Relaxed structures: CsKAs2F12

The amount of Si in CsKAs2F12 was varied, by putting it in place of one As atom in cells of 48 and 32 atoms. In each cell the atoms and the lattice relaxed.

Si substituting for As in CsKAs2F12 (P-1), 16.7% Si, spin-polarized, relaxed in PBEsol:
48
Lattice="-5.7769 5.0413 -0.0413 9.4072 5.005 0.0814 2.0383 -3.4189 -10.0676" pbc="T T T"
F 1.759 0.417 -8.724
F 6.831 0.413 -8.685
F 6.12 5.44 -8.654
F -0.231 1.841 -8.511
F 4.838 1.832 -8.473
F 9.903 1.82 -8.423
F 1.98 2.699 -7.751
F -3.08 2.706 -7.739
F 7.045 2.691 -7.706
As 1.004 1.282 -7.396
As 6.071 1.271 -7.357
As 5.341 6.294 -7.336
F 0.031 -0.127 -7.039
F 5.101 -0.138 -7.004
F 4.365 4.882 -7.003
F 2.255 0.737 -6.299
F 1.543 5.769 -6.3
F 6.57 5.737 -6.216
F 0.253 2.17 -6.087
F 5.318 2.159 -6.048
F 4.569 7.173 -6.032
K -2.237 3.296 -5.02
K 2.868 3.34 -5.004
K 7.861 3.301 -4.959
F 1.044 -0.582 -3.978
F 0.353 4.45 -3.983
F 5.401 4.441 -3.865
F -0.931 0.891 -3.776
F 4.146 0.869 -3.743
F 3.511 5.899 -3.739
F 0.607 6.753 -3.058
F 1.305 1.719 -3.037
F 5.663 6.664 -2.991
As 0.31 0.329 -2.674
As -0.386 5.361 -2.684
Si 4.671 5.347 -2.635
F -1.379 3.961 -2.312
F 3.666 4.019 -2.308
F 8.712 3.937 -2.236
F -4.245 4.793 -1.6
F 0.841 4.801 -1.564
F 5.808 4.78 -1.521
F -0.433 1.21 -1.352
F 3.931 6.228 -1.397
F -1.129 6.255 -1.369
Cs 2.183 2.512 0.017
Cs 1.469 7.541 0.009
Cs 6.499 7.5 0.042

Si substituting for As in CsKAs2F12 (P-1), 25% Si, spin-polarized, relaxed in PBEsol:
32
Lattice="-4.3335 -5.0124 -0.048 5.7795 -5.0532 0.0662 -2.0102 3.4112 10.0545" pbc="T T T"
Cs -2.153 -2.505 -0.02
F 1.165 -6.247 1.365
F 0.473 -1.182 1.399
F -0.814 -4.802 1.52
F 4.268 -4.797 1.608
F 1.388 -3.953 2.31
F -3.656 -3.922 2.345
As 0.393 -5.357 2.665
As -0.326 -0.318 2.699
F -0.6 -6.75 3.025
F -1.32 -1.72 3.017
F 1.616 -5.895 3.795
F 0.875 -0.881 3.845
F -0.373 -4.44 3.946
F -1.12 0.572 3.981
K -2.786 -3.324 5.077
K 2.203 -3.329 5.057
F 0.499 -7.287 6.119
F -0.223 -2.234 6.183
F -1.446 -5.768 6.258
F -2.099 -0.756 6.269
F 0.799 -4.975 7.009
F 0.054 0 7.024
As -0.236 -6.332 7.39
Si -0.954 -1.3 7.392
F -1.976 -2.611 7.732
F 3.056 -2.684 7.812
F -4.825 -1.855 8.473
F 0.166 -1.861 8.525
F -1.696 -0.391 8.608
F -0.976 -5.398 8.677
Cs 0.873 0.864 10.047
